Relaxed structures: K3ScI6

In K3ScI6, every K atom was replaced by Na, Rb or Cs. Each began in the structure of K3ScI6, and the atoms and the lattice relaxed within its symmetry.

Na3ScI6 (Fm-3m), unstable to distortion according to a learned potential, relaxed in PBE (GPAW):
{"group": "Fm-3m", "cell": {"a": 11.937}, "sites": [["I", "24e", 0, 0, 0.2409], ["Na", "4b", 0, 0, 0.5], ["Na", "8c", 0.25, 0.25, 0.25], ["Sc", "4a", 0, 0, 0]]}

Rb3ScI6 (Fm-3m), unstable to distortion according to a learned potential, relaxed in PBE (GPAW):
{"group": "Fm-3m", "cell": {"a": 12.725}, "sites": [["I", "24e", 0, 0, 0.2271], ["Rb", "4b", 0, 0, 0.5], ["Rb", "8c", 0.25, 0.25, 0.25], ["Sc", "4a", 0, 0, 0]]}

Cs3ScI6 (Fm-3m), unstable to distortion according to a learned potential, relaxed in PBE (GPAW):
{"group": "Fm-3m", "cell": {"a": 13.054}, "sites": [["Cs", "4b", 0, 0, 0.5], ["Cs", "8c", 0.25, 0.25, 0.25], ["I", "24e", 0, 0, 0.2218], ["Sc", "4a", 0, 0, 0]]}

Rb3ScI6 (Fm-3m), held on the lattice of K3ScI6, relaxed in PBE (GPAW):
{"group": "Fm-3m", "cell": {"a": 12.44}, "sites": [["I", "24e", 0, 0, 0.2298], ["Rb", "4b", 0, 0, 0.5], ["Rb", "8c", 0.25, 0.25, 0.25], ["Sc", "4a", 0, 0, 0]]}
